Crystal record: TaMo2W4Al (P4/mmm)

TaMo2W4Al was modelled from TaNb2W4Al (P4/mmm; itself made from TaW3 by substitution) by replacing Nb by Mo.

How was it computed?
The geometry is from r2SCAN (VASP, 450 eV cutoff) under symmetry constraints. Values from the machine-learned potential MACE-MPA-0 follow a separate relaxation.

Computing times, on virtual CPUs of a shared server
Method | k-points | One run
r2SCAN (VASP) | 9×9×6 | not given
r2SCAN (GPAW) | 9×9×6 | 1.9 min on 8 CPUs
SCAN (VASP) | 9×9×6 | not given
MACE-MPA-0 | n/a | under 1 s on 1 CPU
One run is the wall time to compute the 8-atom cell from scratch, at fixed geometry with those k-points, plus any analysis of its bands, orbitals and charges, which differs between methods.

The density of states is a broadened average over interpolated bands, and can be 20% or more from the value at the Fermi level itself.

Where are the atoms?
The crystal is tetragonal (P4/mmm). Its primitive cell in fractional coordinates:
a, b, c = 4.483, 4.483, 6.357 Å; α, β, γ = 90°, 90°, 90°
Al 0 0 0
Mo 0 0 0.5
Mo 0.5 0.5 0
Ta 0.5 0.5 0.5
W 0.5 0 0.2529
W 0.5 0 0.7471
W 0 0.5 0.7471
W 0 0.5 0.2529

What is known of its stability?
At 0 K, MACE-MPA-0 finds no imaginary vibration in a supercell of 64 atoms. In r2SCAN it is unstable against its elements.

What does the calculation predict?
Formation energy (eV/atom): r2SCAN gives 0.055, MACE-MPA-0 gives 0.038
Volume per atom (Å³): r2SCAN gives 15.97, MACE-MPA-0 gives 16.01
Bulk modulus (GPa): MACE-MPA-0 gives 287
Density of states at E_F (states/eV per atom): r2SCAN gives 0.72

It has no band gap in r2SCAN, and the states at the Fermi level are mainly W d.